Relaxed structures: GePb3C3Sn

A uniaxial stress strained GePb3C3Sn along [100]. Positive strain is tensile. Indices refer to the conventional cell of the ordered crystal (Pmm2). The atoms and the rest of the lattice relaxed, so that the only stress is the imposed one.

GePb3C3Sn (Pmm2), relaxed in PBEsol (VASP):
{"group": "Pmm2", "cell": {"a": 3.743, "b": 7.918, "c": 5.501}, "sites": [["C", "1d", 0.5, 0.5, 0.4855], ["C", "2g", 0, 0.2813, 0.0125], ["Ge", "1c", 0.5, 0, 0.517], ["Pb", "1a", 0, 0, 0.1709], ["Pb", "2h", 0.5, 0.285, 0.7673], ["Sn", "1b", 0, 0.5, 0.267]]}

GePb3C3Sn (Pmm2), -0.75% uniaxial strain along [100], relaxed in r2SCAN (VASP):
{"group": "Pmm2", "cell": {"a": 3.759, "b": 7.931, "c": 5.538}, "sites": [["C", "1d", 0.5, 0.5, 0.4851], ["C", "2g", 0, 0.2809, 0.0122], ["Ge", "1c", 0.5, 0, 0.5151], ["Pb", "1a", 0, 0, 0.1758], ["Pb", "2h", 0.5, 0.2839, 0.7665], ["Sn", "1b", 0, 0.5, 0.2666]]}

GePb3C3Sn (Pmm2), -0.75% uniaxial strain along [100], relaxed in PBEsol (VASP):
{"group": "Pmm2", "cell": {"a": 3.718, "b": 7.936, "c": 5.513}, "sites": [["C", "1d", 0.5, 0.5, 0.4861], ["C", "2g", 0, 0.282, 0.0131], ["Ge", "1c", 0.5, 0, 0.5187], ["Pb", "1a", 0, 0, 0.1687], ["Pb", "2h", 0.5, 0.2854, 0.7669], ["Sn", "1b", 0, 0.5, 0.2666]]}

GePb3C3Sn (Pmm2), -1.5% uniaxial strain along [100], relaxed in r2SCAN (VASP):
{"group": "Pmm2", "cell": {"a": 3.731, "b": 7.943, "c": 5.554}, "sites": [["C", "1d", 0.5, 0.5, 0.4857], ["C", "2g", 0, 0.2813, 0.0127], ["Ge", "1c", 0.5, 0, 0.5164], ["Pb", "1a", 0, 0, 0.1742], ["Pb", "2h", 0.5, 0.2841, 0.766], ["Sn", "1b", 0, 0.5, 0.2662]]}

GePb3C3Sn (Pmm2), -1.5% uniaxial strain along [100], relaxed in PBEsol (VASP):
{"group": "Pmm2", "cell": {"a": 3.69, "b": 8.017, "c": 5.506}, "sites": [["C", "1d", 0.5, 0.5, 0.4868], ["C", "2g", 0, 0.2844, 0.0144], ["Ge", "1c", 0.5, 0, 0.5242], ["Pb", "1a", 0, 0, 0.1608], ["Pb", "2h", 0.5, 0.2872, 0.7668], ["Sn", "1b", 0, 0.5, 0.266]]}

GePb3C3Sn (Pmm2), -2.25% uniaxial strain along [100], relaxed in r2SCAN (VASP):
{"group": "Pmm2", "cell": {"a": 3.703, "b": 7.959, "c": 5.568}, "sites": [["C", "1d", 0.5, 0.5, 0.4863], ["C", "2g", 0, 0.2819, 0.0133], ["Ge", "1c", 0.5, 0, 0.5178], ["Pb", "1a", 0, 0, 0.1722], ["Pb", "2h", 0.5, 0.2845, 0.7656], ["Sn", "1b", 0, 0.5, 0.2659]]}

GePb3C3Sn (Pmm2), -2.25% uniaxial strain along [100], relaxed in PBEsol (VASP):
{"group": "Pmm2", "cell": {"a": 3.662, "b": 8.07, "c": 5.508}, "sites": [["C", "1d", 0.5, 0.5, 0.4874], ["C", "2g", 0, 0.2859, 0.0154], ["Ge", "1c", 0.5, 0, 0.5279], ["Pb", "1a", 0, 0, 0.1555], ["Pb", "2h", 0.5, 0.2884, 0.7665], ["Sn", "1b", 0, 0.5, 0.2653]]}

GePb3C3Sn (Pmm2), -2.25% uniaxial strain along [100], other dimensions held, relaxed in r2SCAN (VASP):
{"group": "Pmm2", "cell": {"a": 3.703, "b": 7.923, "c": 5.522}, "sites": [["C", "1d", 0.5, 0.5, 0.4862], ["C", "2g", 0, 0.2814, 0.0133], ["Ge", "1c", 0.5, 0, 0.5171], ["Pb", "1a", 0, 0, 0.1725], ["Pb", "2h", 0.5, 0.2841, 0.7657], ["Sn", "1b", 0, 0.5, 0.2662]]}

GePb3C3Sn (Pmm2), -2.25% uniaxial strain along [100], other dimensions held, relaxed in PBEsol (VASP):
{"group": "Pmm2", "cell": {"a": 3.662, "b": 7.914, "c": 5.501}, "sites": [["C", "1d", 0.5, 0.5, 0.4872], ["C", "2g", 0, 0.2835, 0.0144], ["Ge", "1c", 0.5, 0, 0.5213], ["Pb", "1a", 0, 0, 0.1627], ["Pb", "2h", 0.5, 0.2862, 0.7666], ["Sn", "1b", 0, 0.5, 0.2668]]}
